Relaxed structures: ZnBiInS4

One point defect at a time was put into ZnBiInS4: S vacancy (next to 1 Bi, 2 In and 1 Zn); Zn vacancy; In vacancy. The perfect cell has 28 atoms. Its lattice was held, and the atoms relaxed.

A neutral S vacancy (next to 1 Bi, 2 In and 1 Zn) in ZnBiInS4 (Imma), 28-atom cell, relaxed in r2SCAN:
27
Lattice="-7.6667 0 0 0 -7.771 0 0 0 10.9406" pbc="T T T"
S -6.145 -5.945 0.091
S -2.329 -5.522 0.13
In -0.604 -7.13 0.715
Zn -4.21 -6.03 1.406
Bi -5.855 -2.125 2.622
Bi -1.94 -2.324 2.703
S -0.024 -4.141 2.765
S -3.885 -0.119 2.755
S -4.016 -4.089 2.893
S -0.155 -0.058 3.035
Zn -0.038 -5.829 4.323
S -5.659 -1.966 5.343
In -3.778 -0.009 5.317
S -2.057 -2.037 5.431
S -5.648 -5.905 5.505
S -2.078 -5.817 5.523
In -3.92 -3.919 5.572
Zn -7.635 -1.973 6.636
S -3.755 -0.116 8.001
S -7.584 -3.814 8.139
Bi -5.88 -6.121 8.245
S -3.823 -3.805 8.203
S -0.023 -0.19 8.156
Bi -1.954 -5.799 8.324
Zn -2.824 -1.928 9.074
In -6.618 -2.947 10.423
S -1.458 -1.689 10.871

A neutral S vacancy (next to 1 Bi, 2 In and 1 Zn) in ZnBiInS4 (Imma), 28-atom cell, relaxed in PBEsol:
27
Lattice="-7.6057 0 0 0 -7.7372 0 0 0 10.8599" pbc="T T T"
S -6.097 -5.892 0.089
S -2.295 -5.47 0.13
In -0.605 -7.125 0.684
Zn -4.166 -5.987 1.396
Bi -5.817 -2.098 2.589
S -0.016 -4.143 2.674
Bi -1.929 -2.318 2.675
S -3.839 -0.121 2.71
S -3.994 -4.074 2.871
S -0.162 -0.058 3.015
Zn -0.041 -5.782 4.265
S -5.623 -1.934 5.315
In -3.741 -0.003 5.267
S -5.61 -5.873 5.446
S -2.034 -2.024 5.406
S -2.061 -5.774 5.467
In -3.903 -3.883 5.547
Zn -7.577 -1.946 6.618
S -3.727 -0.12 7.934
S -7.526 -3.794 8.098
Bi -5.833 -6.078 8.172
S -3.827 -3.793 8.169
S -0.044 -0.196 8.162
Bi -1.936 -5.782 8.257
Zn -2.779 -1.926 8.986
In -6.54 -3.038 10.415
S -1.429 -1.717 10.794

A neutral Zn vacancy in ZnBiInS4 (Imma), 28-atom cell, spin-polarized, relaxed in r2SCAN:
27
Lattice="-7.6667 0 0 0 -7.771 0 0 0 10.9406" pbc="T T T"
S 0 -7.689 2.644
S 0 -3.967 2.644
Bi -5.701 -1.943 2.758
Bi -1.966 -1.943 2.758
S -3.833 -3.872 2.868
S -3.833 -0.013 2.868
Zn 0 -5.828 4.091
S -5.651 -5.828 5.406
S -2.015 -5.828 5.406
In -3.833 -3.883 5.447
In -3.833 -0.002 5.447
S -5.675 -1.943 5.531
S -1.992 -1.943 5.531
Zn 0 -1.943 6.813
S -3.833 -3.819 8.121
S -3.833 -0.067 8.121
Bi -5.756 -5.828 8.256
Bi -1.911 -5.828 8.256
S 0 -3.815 8.252
S 0 -0.071 8.252
Zn -3.833 -1.943 9.632
In 0 -7.686 10.922
S -5.858 -5.828 10.904
S -1.809 -5.828 10.904
In 0 -3.971 10.922
S -5.86 -1.943 10.918
S -1.806 -1.943 10.918

A neutral Zn vacancy in ZnBiInS4 (Imma), 28-atom cell, spin-polarized, relaxed in PBEsol:
27
Lattice="-7.6057 0 0 0 -7.7372 0 0 0 10.8599" pbc="T T T"
S 0 -7.661 2.635
S 0 -3.945 2.635
Bi -5.654 -1.934 2.733
Bi -1.952 -1.934 2.733
S -3.803 -7.73 2.835
S -3.803 -3.876 2.835
Zn 0 -5.803 4.067
S -5.608 -5.803 5.364
S -1.998 -5.803 5.364
In -3.803 -3.865 5.403
In -3.803 -0.004 5.403
S -5.629 -1.934 5.492
S -1.976 -1.934 5.492
Zn 0 -1.934 6.763
S -3.803 -3.795 8.062
S -3.803 -0.074 8.062
Bi -5.709 -5.803 8.193
Bi -1.897 -5.803 8.193
S 0 -3.793 8.19
S 0 -0.076 8.19
Zn -3.803 -1.934 9.559
In 0 -7.644 10.841
S -5.798 -5.803 10.845
S -1.808 -5.803 10.845
In 0 -3.962 10.841
S -5.818 -1.934 10.83
S -1.788 -1.934 10.83

A neutral In vacancy in ZnBiInS4 (Imma), 28-atom cell, relaxed in r2SCAN:
{"group": "P2/m", "cell": {"a": 7.771, "b": 7.667, "c": 10.941, "beta": 90.0}, "sites": [["Bi", "4o", 0.2717, 0.2463, 0.2372], ["In", "1a", 0, 0, 0], ["In", "1f", 0, 0.5, 0.5], ["In", "1h", 0.5, 0.5, 0.5], ["S", "2m", 0.0025, 0, 0.2448], ["S", "2m", 0.4738, 0, 0.7653], ["S", "2n", 0.0112, 0.5, 0.2569], ["S", "2n", 0.4836, 0.5, 0.743], ["S", "4o", 0.249, 0.2366, 0.9926], ["S", "4o", 0.2496, 0.2626, 0.499], ["Zn", "2m", 0.2527, 0, 0.6208], ["Zn", "2n", 0.1963, 0.5, 0.9012]]}

A neutral In vacancy in ZnBiInS4 (Imma), 28-atom cell, relaxed in PBEsol:
{"group": "P2/m", "cell": {"a": 7.737, "b": 7.606, "c": 10.86, "beta": 90.0}, "sites": [["Bi", "4o", 0.2767, 0.245, 0.2348], ["In", "1a", 0, 0, 0], ["In", "1f", 0, 0.5, 0.5], ["In", "1h", 0.5, 0.5, 0.5], ["S", "2m", 0.007, 0, 0.2448], ["S", "2m", 0.4594, 0, 0.7824], ["S", "2n", 0.0171, 0.5, 0.2579], ["S", "2n", 0.4765, 0.5, 0.7451], ["S", "4o", 0.2513, 0.2602, 0.4977], ["S", "4o", 0.2535, 0.2341, 0.9868], ["Zn", "2m", 0.2526, 0, 0.6255], ["Zn", "2n", 0.208, 0.5, 0.8906]]}
